Relaxed structures: TaSiC2

One point defect at a time was put into TaSiC2: C vacancy (next to 1 Si and 3 Ta); C interstitial. The perfect cell has 32 atoms. Its lattice was held, and the atoms relaxed.

A neutral C vacancy (next to 1 Si and 3 Ta) in TaSiC2 (P63mc), 32-atom cell, relaxed in PBE (VASP):
{"group": "P3m1", "cell": {"a": 6.424, "c": 11.132}, "sites": [["C", "1a", 0, 0, 0.0219], ["C", "1b", "1/3", "2/3", 0.7382], ["C", "1c", "2/3", "1/3", 0.241], ["C", "3d", 0.0117, 0.5058, 0.5088], ["C", "3d", 0.1693, 0.3386, 0.2421], ["C", "3d", 0.3374, 0.1687, 0.7377], ["C", "3d", 0.5008, 0.0016, 0.0133], ["Si", "1a", 0, 0, 0.2007], ["Si", "1a", 0, 0, 0.691], ["Si", "3d", 0.0009, 0.5005, 0.1892], ["Si", "3d", 0.0012, 0.5006, 0.6841], ["Ta", "1b", "1/3", "2/3", 0.9322], ["Ta", "1c", "2/3", "1/3", 0.4353], ["Ta", "3d", 0.1502, 0.3005, 0.4359], ["Ta", "3d", 0.3266, 0.1633, 0.9335]]}

A neutral C interstitial in TaSiC2 (P63mc), 32-atom cell, relaxed in PBE (VASP):
33
Lattice="6.4242 0 0 -3.2121 5.5635 0 0 0 11.1316" pbc="T T T"
C 3.16 0.032 0.136
C 6.377 0.027 0.13
C 1.536 2.822 0.099
C 4.765 2.811 0.136
Si 1.536 2.822 2.021
Si 3.183 0.005 2.067
Si 6.417 0.004 2.067
Si 4.799 2.804 2.067
C 3.155 1.887 2.489
C -0.025 1.861 2.604
C 1.588 4.654 2.604
C -1.622 4.645 2.656
Ta 2.917 2.025 4.531
Ta 0.011 1.699 4.78
Ta 1.746 4.705 4.78
Ta -1.431 4.535 4.862
C 4.462 1.133 5.458
C 1.351 2.929 5.738
C 3.341 0.202 5.798
C 4.708 2.569 5.798
C -2.956 5.416 5.787
Si 1.49 2.848 7.636
Si 6.398 0.015 7.684
Si 3.134 0.057 7.727
Si 4.73 2.82 7.727
C 4.785 0.946 8.247
C 1.539 1 8.238
C 3.115 3.731 8.238
C -0.109 3.772 8.231
Ta 1.558 0.96 10.384
Ta 4.772 0.954 10.401
Ta 3.16 3.734 10.384
Ta -0.077 3.753 10.392
